Relaxed structures: NaHS

In NaHS, one S atom in 12 was replaced by P, Sb or Te. All runs used one cell of 36 atoms, in which the atoms and the lattice relaxed.

NaHS (R3m), relaxed in r2SCAN:
{"group": "R3m", "cell": {"a": 4.433, "c": 8.962}, "sites": [["H", "3a", 0, 0, 0.6393], ["Na", "3a", 0, 0, 0.998], ["S", "3a", 0, 0, 0.4891]]}

P substituting for S in NaHS (R3m), 1 in 12, spin-polarized, relaxed in r2SCAN:
{"group": "P3m1", "cell": {"a": 8.87, "c": 9.033}, "sites": [["H", "1a", 0, 0, 0.3571], ["H", "1b", "1/3", "2/3", 0.695], ["H", "1c", "2/3", "1/3", 0.0264], ["H", "3d", 0.0035, 0.5018, 0.3614], ["H", "3d", 0.1688, 0.3375, 0.0262], ["H", "3d", 0.3264, 0.1632, 0.696], ["Na", "1a", 0, 0, 0.0034], ["Na", "1b", "1/3", "2/3", 0.3352], ["Na", "1c", "2/3", "1/3", 0.6676], ["Na", "3d", 0.1697, 0.3394, 0.6751], ["Na", "3d", 0.3336, 0.1668, 0.3293], ["Na", "3d", 0.5003, 0.0006, 0.0025], ["P", "1a", 0, 0, 0.5151], ["S", "1b", "1/3", "2/3", 0.8441], ["S", "1c", "2/3", "1/3", 0.1755], ["S", "3d", 0, 0.5, 0.5104], ["S", "3d", 0.1681, 0.3362, 0.1753], ["S", "3d", 0.335, 0.1675, 0.845]]}

P substituting for S in NaHS (R3m), 1 in 12, spin-polarized, relaxed in PBEsol:
{"group": "P3m1", "cell": {"a": 8.856, "c": 8.857}, "sites": [["H", "1a", 0, 0, 0.3558], ["H", "1b", "1/3", "2/3", 0.6923], ["H", "1c", "2/3", "1/3", 0.0225], ["H", "3d", 0.0045, 0.5022, 0.3581], ["H", "3d", 0.1683, 0.3365, 0.024], ["H", "3d", 0.3216, 0.1608, 0.6926], ["Na", "1a", 0, 0, 0.0042], ["Na", "1b", "1/3", "2/3", 0.3362], ["Na", "1c", "2/3", "1/3", 0.6683], ["Na", "3d", 0.1701, 0.3401, 0.6755], ["Na", "3d", 0.3332, 0.1666, 0.3307], ["Na", "3d", 0.5001, 0.0003, 0.0033], ["P", "1a", 0, 0, 0.519], ["S", "1b", "1/3", "2/3", 0.8464], ["S", "1c", "2/3", "1/3", 0.1765], ["S", "3d", 0.0001, 0.5001, 0.512], ["S", "3d", 0.1682, 0.3364, 0.178], ["S", "3d", 0.3347, 0.1673, 0.8465]]}

Sb substituting for S in NaHS (R3m), 1 in 12, spin-polarized, relaxed in r2SCAN:
{"group": "P3m1", "cell": {"a": 8.957, "c": 9.145}, "sites": [["H", "1a", 0, 0, 0.3329], ["H", "1b", "1/3", "2/3", 0.7001], ["H", "1c", "2/3", "1/3", 0.0257], ["H", "3d", 0.0116, 0.5058, 0.3651], ["H", "3d", 0.1746, 0.3492, 0.025], ["H", "3d", 0.3265, 0.1633, 0.7003], ["Na", "1a", 0, 0, 0.0052], ["Na", "1b", "1/3", "2/3", 0.3327], ["Na", "1c", "2/3", "1/3", 0.6659], ["Na", "3d", 0.1765, 0.353, 0.6819], ["Na", "3d", 0.3408, 0.1704, 0.32], ["Na", "3d", 0.5015, 0.003, 0.0027], ["S", "1b", "1/3", "2/3", 0.8476], ["S", "1c", "2/3", "1/3", 0.1729], ["S", "3d", 0.1696, 0.3392, 0.172], ["S", "3d", 0.3373, 0.1686, 0.8476], ["S", "3d", 0.5002, 0.0003, 0.512], ["Sb", "1a", 0, 0, 0.5201]]}

Sb substituting for S in NaHS (R3m), 1 in 12, spin-polarized, relaxed in PBEsol:
{"group": "P3m1", "cell": {"a": 8.937, "c": 8.965}, "sites": [["H", "1a", 0, 0, 0.3313], ["H", "1b", "1/3", "2/3", 0.6985], ["H", "1c", "2/3", "1/3", 0.0204], ["H", "3d", 0.0136, 0.5068, 0.3616], ["H", "3d", 0.1741, 0.3482, 0.0232], ["H", "3d", 0.32, 0.16, 0.6964], ["Na", "1a", 0, 0, 0.0056], ["Na", "1b", "1/3", "2/3", 0.3338], ["Na", "1c", "2/3", "1/3", 0.6668], ["Na", "3d", 0.177, 0.3541, 0.6829], ["Na", "3d", 0.341, 0.1705, 0.3215], ["Na", "3d", 0.5014, 0.0028, 0.0039], ["S", "1b", "1/3", "2/3", 0.851], ["S", "1c", "2/3", "1/3", 0.1726], ["S", "3d", 0.1696, 0.3392, 0.1752], ["S", "3d", 0.3368, 0.1684, 0.8485], ["S", "3d", 0.5002, 0.0004, 0.5132], ["Sb", "1a", 0, 0, 0.5242]]}

Te substituting for S in NaHS (R3m), 1 in 12, relaxed in r2SCAN:
{"group": "P3m1", "cell": {"a": 8.976, "c": 9.078}, "sites": [["H", "1a", 0, 0, 0.3338], ["H", "1b", "1/3", "2/3", 0.6994], ["H", "1c", "2/3", "1/3", 0.0257], ["H", "3d", 0.0114, 0.5057, 0.3642], ["H", "3d", 0.1725, 0.3449, 0.026], ["H", "3d", 0.3309, 0.1654, 0.6987], ["Na", "1a", 0, 0, 0.0025], ["Na", "1b", "1/3", "2/3", 0.3319], ["Na", "1c", "2/3", "1/3", 0.667], ["Na", "3d", 0.1758, 0.3516, 0.6768], ["Na", "3d", 0.344, 0.172, 0.3267], ["Na", "3d", 0.5014, 0.0027, 0.0026], ["S", "1b", "1/3", "2/3", 0.8479], ["S", "1c", "2/3", "1/3", 0.174], ["S", "3d", 0.1681, 0.3362, 0.1741], ["S", "3d", 0.336, 0.168, 0.847], ["S", "3d", 0.5004, 0.0007, 0.5121], ["Te", "1a", 0, 0, 0.5167]]}

Te substituting for S in NaHS (R3m), 1 in 12, relaxed in PBEsol:
{"group": "P3m1", "cell": {"a": 8.953, "c": 8.911}, "sites": [["H", "1a", 0, 0, 0.3315], ["H", "1b", "1/3", "2/3", 0.6979], ["H", "1c", "2/3", "1/3", 0.021], ["H", "3d", 0.0127, 0.5063, 0.3611], ["H", "3d", 0.172, 0.344, 0.024], ["H", "3d", 0.3267, 0.1633, 0.6952], ["Na", "1a", 0, 0, 0.0026], ["Na", "1b", "1/3", "2/3", 0.3329], ["Na", "1c", "2/3", "1/3", 0.6681], ["Na", "3d", 0.1761, 0.3523, 0.6778], ["Na", "3d", 0.3442, 0.1721, 0.3276], ["Na", "3d", 0.5013, 0.0027, 0.0035], ["S", "1b", "1/3", "2/3", 0.8511], ["S", "1c", "2/3", "1/3", 0.1741], ["S", "3d", 0.1678, 0.3357, 0.1768], ["S", "3d", 0.3357, 0.1679, 0.8483], ["S", "3d", 0.5004, 0.0008, 0.5137], ["Te", "1a", 0, 0, 0.52]]}
